Computed properties of Mo4C2SiGe (P-6m2)

This crystal was built from Ta4C2SiGe (P-6m2) by replacing Ta by Mo.

Method
The geometry is from r2SCAN (our DFT code, 500 eV cutoff) under symmetry constraints. Values from the hybrid HSE06 (our DFT code), PBEsol (our DFT code) and the machine-learned potential PET-OMat-S follow a separate relaxation.

Computing times, on virtual CPUs of a shared AMD EPYC server
Method | k-points | One run
r2SCAN (our DFT code) | 12×12×3 | 50 s on 1 CPU
r2SCAN (VASP) | 12×12×3 | not given
PBEsol (our DFT code) | 12×12×3 | 19 s on 1 CPU
TM (VASP) | 12×12×3 | not given
HSE06 (our DFT code) | 10×10×3 | 46 s on 4 CPUs
PET-OMat-S | n/a | under 1 s on 1 CPU
One run is the wall time to compute the 8-atom cell from scratch, at fixed geometry with those k-points, plus any analysis of its bands, orbitals and charges, which differs between methods.

The formation energy's elemental references include diamond-cubic C. HSE06 tends to make a metal's bands too wide and its moments too large, so a GGA is often nearer to measurement. The density of states is a broadened average over interpolated bands, and can be 20% or more from the value at the Fermi level itself.

Structure
The crystal is hexagonal (P-6m2). Its primitive cell in fractional coordinates:
a, b, c = 3.122, 3.122, 12.365 Å; α, β, γ = 90°, 90°, 120°
C 0.6667 0.3333 0.2534
C 0.6667 0.3333 0.7466
Si 0.3333 0.6667 0.5
Ge 0 0 0
Mo 0 0 0.3481
Mo 0 0 0.6519
Mo 0.3333 0.6667 0.1648
Mo 0.3333 0.6667 0.8352

Properties
Property | r2SCAN | HSE06 | PBEsol | PET-OMat-S
Formation energy (eV/atom) | −0.110 | −0.096 | −0.190 | −0.146
Volume per atom (Å³) | 13.04 | 12.84 | 12.81 | 13.10
Bulk modulus (GPa) | n/a | 245 | 235 | 215
Density of states at E_F (states/eV per atom) | 0.55 | 0.45 | 0.56 | n/a
Shear modulus (GPa) | n/a | 84 | 92 | 83
Debye temperature from elasticity (K) | n/a | 456 | 476 | 455
Highest phonon at Γ (cm⁻¹) | n/a | 618 | 612 | 568

It has no band gap in r2SCAN, and the states at the Fermi level are mainly Mo d. It has none in HSE06 either.

Stability
At 0 K, PBEsol finds an imaginary vibration in a supercell of 400 atoms, which may only come from too few k-points, though HSE06 finds no imaginary vibration at the zone centre.